Orthorhombic Ni3PdO4 from first principles

Ni3PdO4 was derived from PdO (P42/mmc) by replacing 75% of the Pd by Ni in an ordered pattern.

Structure relaxed by r2SCAN in the program VASP. Relaxed separately: PBEsol (VASP).

Computing times, on virtual CPUs of a shared Intel Xeon server
Method | k-points | One run
r2SCAN (VASP) | 8×8×8 | not given
PBEsol (VASP) | 8×8×8 | not given
SCAN+rVV10 (VASP) | 8×8×8 | not given
PBEsol+DMFT (w2dynamics) | 10×10×10 | 28 min on 8 CPUs
One run is the wall time to compute the 8-atom cell from scratch, at fixed geometry with those k-points, plus any analysis of its bands, orbitals and charges, which differs between methods. DMFT's k-points and times are for primitive cells, which can have fewer atoms, and one run covers its bands and all the iterations of its loop.

The properties listed below are for a state with no moment on Ni. The thermal expansion is from quasi-harmonic theory to first order, for the perfect crystal. Against 74 measured crystals, r2SCAN's mean coefficient was typically 10% off, and one time in ten 30% or more. PBEsol's was no worse, at 9% and 21%. The phonons were computed in supercells, with k-meshes of their own and a smearing of 0.3 eV. The learned potential's expansion is only a rough guide: typically 10% off PBEsol's, and at times a third or more. A metal's electrons add a small part, which the learned potential leaves out. The heat capacity is that of harmonic phonons and any free electrons at the static lattice, with the work of expansion. Against 65 measured crystals, the heat capacity in r2SCAN or PBEsol was typically 1.5% off, and one time in ten 5% or more.

The crystal is orthorhombic (Fmmm). Its primitive cell in fractional coordinates:
a, b, c = 4.055, 4.055, 5.86 Å; α, β, γ = 111.42°, 111.42°, 86.8°
O 0.135 0.135 0.244
O 0.609 0.609 0.244
O 0.391 0.391 0.756
O 0.865 0.865 0.756
Ni 0.25 0.75 0
Ni 0.75 0.25 0
Ni 0.5 0.5 0.5
Pd 0 0 0.5

At 0 K, r2SCAN finds no imaginary vibration at the zone centre. Its r2SCAN energy of mixing from PdO and NiO in the P42/mmc structure is +12 meV/atom.

Property | r2SCAN | PBEsol
Formation energy (eV/atom) | −0.967 | −0.820
Volume per atom (Å³) | 10.39 | 10.26
Mean linear thermal expansion coefficient at 300 K (10⁻⁶/K) | 5.15 | 5.44
Heat capacity at constant pressure at 300 K (J/(K·mol of atoms)) | 18.5 | 18.8

It has no band gap in r2SCAN, and the states at the Fermi level are mainly Ni d. Dynamical mean-field theory (PBEsol+DMFT in w2dynamics; U = 8.9 eV and J = 0.93 eV on Ni d; U = 5.2 eV and J = 0.7 eV on Pd d; a static U of 8 eV on O p) describes the paramagnet at 600 K. Such results depend on U and J, and a gap is typically 0.6 eV off. The paramagnet is an insulator, whose states are 59% Ni and Pd d just below the gap and 65% just above. It has a gap of about 0.7 eV and unscreened d moments of up to 1.8 μB.